Relaxed structures: SrO2

Superlattices of SrO2 and BaO2 were built with (001) interfaces. Each has n planes of Sr and then n of Ba, and n was varied. Each stands free: its atoms and lattice relaxed, so the two kinds of layer share one in-plane lattice. The two pure crystals are given unstrained, in the same structure.

SrO2 (Immm), relaxed in r2SCAN (our DFT code):
{"group": "Immm", "cell": {"a": 4.234, "b": 4.402, "c": 4.895}, "sites": [["O", "4h", 0, 0.17, 0.5], ["Sr", "2a", 0, 0, 0]]}

SrO2 (Immm), relaxed in LDA (VASP):
{"group": "Immm", "cell": {"a": 4.161, "b": 4.312, "c": 4.827}, "sites": [["O", "4h", 0, 0.1716, 0.5], ["Sr", "2a", 0, 0, 0]]}

SrO2 (Immm), relaxed in mBEEF (VASP):
{"group": "Immm", "cell": {"a": 4.247, "b": 4.499, "c": 4.941}, "sites": [["O", "4h", 0, 0.1685, 0.5], ["Sr", "2a", 0, 0, 0]]}

BaSrO4 (Pmmm), 1 + 1 superlattice, unstable to distortion according to a learned potential, relaxed in PBEsol (our DFT code):
{"group": "Pmmm", "cell": {"a": 4.334, "b": 4.508, "c": 5.056}, "sites": [["Ba", "1a", 0, 0, 0], ["O", "2n", 0, 0.1657, 0.5], ["O", "2o", 0.5, 0.3364, 0], ["Sr", "1h", 0.5, 0.5, 0.5]]}

BaSrO4 (Pmmm), 1 + 1 superlattice, unstable to distortion according to a learned potential, relaxed in LDA (VASP):
{"group": "Pmmm", "cell": {"a": 4.289, "b": 4.435, "c": 5.016}, "sites": [["Ba", "1a", 0, 0, 0], ["O", "2n", 0, 0.1678, 0.5], ["O", "2o", 0.5, 0.3345, 0], ["Sr", "1h", 0.5, 0.5, 0.5]]}

BaSrO4 (Pmmm), 1 + 1 superlattice, unstable to distortion according to a learned potential, relaxed in r2SCAN+D3(BJ)-ATM (our DFT code):
{"group": "Pmmm", "cell": {"a": 4.374, "b": 4.51, "c": 5.087}, "sites": [["Ba", "1a", 0, 0, 0], ["O", "2n", 0, 0.167, 0.5], ["O", "2o", 0.5, 0.3357, 0], ["Sr", "1h", 0.5, 0.5, 0.5]]}

BaSrO4 (Pmmm), 1 + 1 superlattice, unstable to distortion according to a learned potential, relaxed in mBEEF (VASP):
{"group": "Pmmm", "cell": {"a": 4.378, "b": 4.632, "c": 5.124}, "sites": [["Ba", "1a", 0, 0, 0], ["O", "2n", 0, 0.1647, 0.5], ["O", "2o", 0.5, 0.3376, 0], ["Sr", "1h", 0.5, 0.5, 0.5]]}

BaSrO4 (Pmmn), 2 + 2 superlattice, unstable to distortion according to a learned potential, relaxed in r2SCAN (our DFT code):
{"group": "Pmmn", "origin": 2, "cell": {"a": 4.393, "b": 4.525, "c": 10.144}, "sites": [["Ba", "2a", 0.25, 0.25, 0.1285], ["O", "4e", 0.25, 0.0833, 0.3831], ["O", "4e", 0.25, 0.086, 0.8645], ["Sr", "2a", 0.25, 0.25, 0.6206]]}

BaSrO4 (Pmmn), 2 + 2 superlattice, unstable to distortion according to a learned potential, relaxed in PBEsol (our DFT code):
{"group": "Pmmn", "origin": 2, "cell": {"a": 4.345, "b": 4.501, "c": 10.059}, "sites": [["Ba", "2a", 0.25, 0.25, 0.1284], ["O", "4e", 0.25, 0.0839, 0.3827], ["O", "4e", 0.25, 0.0863, 0.8651], ["Sr", "2a", 0.25, 0.25, 0.6209]]}

BaSrO4 (Pmmn), 2 + 2 superlattice, unstable to distortion according to a learned potential, relaxed in r2SCAN+D3(BJ)-ATM (our DFT code):
{"group": "Pmmn", "origin": 2, "cell": {"a": 4.386, "b": 4.501, "c": 10.122}, "sites": [["Ba", "2a", 0.25, 0.25, 0.1284], ["O", "4e", 0.25, 0.0826, 0.383], ["O", "4e", 0.25, 0.0854, 0.8644], ["Sr", "2a", 0.25, 0.25, 0.6206]]}

BaSrO4 (Pmmn), 2 + 2 superlattice, unstable to distortion according to a learned potential, relaxed in mBEEF (VASP):
{"group": "Pmmn", "origin": 2, "cell": {"a": 4.39, "b": 4.626, "c": 10.208}, "sites": [["Ba", "2a", 0.25, 0.25, 0.1289], ["O", "4e", 0.25, 0.085, 0.3827], ["O", "4e", 0.25, 0.0874, 0.8652], ["Sr", "2a", 0.25, 0.25, 0.6208]]}

BaO2 (Immm), unstable to distortion according to a learned potential, relaxed in r2SCAN (our DFT code):
{"group": "Immm", "cell": {"a": 4.498, "b": 4.648, "c": 5.252}, "sites": [["Ba", "2a", 0, 0, 0], ["O", "4h", 0, 0.1605, 0.5]]}

BaO2 (Immm), unstable to distortion according to a learned potential, relaxed in LDA (VASP):
{"group": "Immm", "cell": {"a": 4.386, "b": 4.552, "c": 5.159}, "sites": [["Ba", "2a", 0, 0, 0], ["O", "4h", 0, 0.1619, 0.5]]}

BaO2 (Immm), unstable to distortion according to a learned potential, relaxed in r2SCAN+D3(BJ)-ATM (our DFT code):
{"group": "Immm", "cell": {"a": 4.492, "b": 4.623, "c": 5.241}, "sites": [["Ba", "2a", 0, 0, 0], ["O", "4h", 0, 0.1612, 0.5]]}

BaO2 (Immm), unstable to distortion according to a learned potential, relaxed in mBEEF (VASP):
{"group": "Immm", "cell": {"a": 4.493, "b": 4.75, "c": 5.267}, "sites": [["Ba", "2a", 0, 0, 0], ["O", "4h", 0, 0.1593, 0.5]]}
